Computed properties of Hf2Nb4CN5 (P3m1)

This crystal was derived from Hf2Ti4CN5 (P3m1; itself made from TiN by substitution) by replacing Ti by Nb.

How was it computed?
r2SCAN: meta-GGA DFT (our DFT code), gave the structure
PBEsol: plane-wave DFT (our DFT code), relaxed for itself

Computing times, on virtual CPUs of a shared Intel Xeon server
Method | k-points | One run
r2SCAN (our DFT code) | 12×12×2 | 2.2 min on 1 CPU
r2SCAN (GPAW) | 12×12×2 | not given
PBEsol (our DFT code) | 12×12×2 | 92 s on 1 CPU
MS1 (VASP) | 12×12×2 | not given
r2SCAN+rVV10 (VASP) | 12×12×2 | not given
HSE06 (our DFT code) | 11×11×2 | 1.7 min on 6 CPUs
HISS+SOC (our DFT code) | 11×11×2 | 5.1 min on 16 CPUs
PBEsol+DMFT (w2dynamics) | 14×14×2 | not given
One run is the wall time to compute the 12-atom cell from scratch, at fixed geometry with those k-points, plus any analysis of its bands, orbitals and charges, which differs between methods. DMFT's k-points and times are for primitive cells, which can have fewer atoms, and one run covers its bands and all the iterations of its loop.

A machine-learned potential finds that this structure, once disturbed, distorts and gains at least 26 meV per atom. The formation energy's elemental references include diamond-cubic C. The density of states is a broadened average over interpolated bands, and can be 20% or more from the value at the Fermi level itself.

Where are the atoms?
data_Hf2Nb4CN5
_symmetry_space_group_name_H-M 'P3m1'
_symmetry_Int_Tables_number 156
_cell_length_a 3.169
_cell_length_b 3.169
_cell_length_c 15.388
_cell_angle_alpha 90
_cell_angle_beta 90
_cell_angle_gamma 120
loop_
_atom_site_label
_atom_site_fract_x
_atom_site_fract_y
_atom_site_fract_z
C1 0.6667 0.3333 0.5786
N1 0.6667 0.3333 0.0884
N2 0 0 0.2484
N3 0.3333 0.6667 0.4089
N4 0 0 0.7544
N5 0.3333 0.6667 0.9194
Nb1 0 0 0.0029
Nb2 0.3333 0.6667 0.1716
Nb3 0.6667 0.3333 0.3268
Nb4 0 0 0.4984
Hf1 0.3333 0.6667 0.6615
Hf2 0.6667 0.3333 0.8406

What is known of its stability?
At 0 K, PBEsol finds no imaginary vibration at the zone centre, though the machine-learned potential PET-MAD-S 1.6 finds it unstable, with imaginary vibration in a supercell of 48 atoms (down to 204i cm⁻¹).

What does the calculation predict?
Property | r2SCAN | PBEsol
Formation energy (eV/atom) | −1.294 | −1.302
Volume per atom (Å³) | 11.15 | 10.92
Bulk modulus (GPa) | n/a | 306
Density of states within 0.4 eV of E_F (states/eV per atom) | 0.36 | 0.38

It has no band gap in r2SCAN, and the states at the Fermi level are mainly Nb d. It has none in HSE06 or HISS+SOC either. Dynamical mean-field theory (PBEsol+DMFT in w2dynamics; U = 3.1 eV and J = 0.48 eV on Nb d; a static U of 6 eV on N p) describes the paramagnet at 600 K. Such results depend on U and J, and some true Mott insulators stay metals. The paramagnet is a Fermi liquid. It has a mass enhancement of 1.1 and no large unscreened d moment.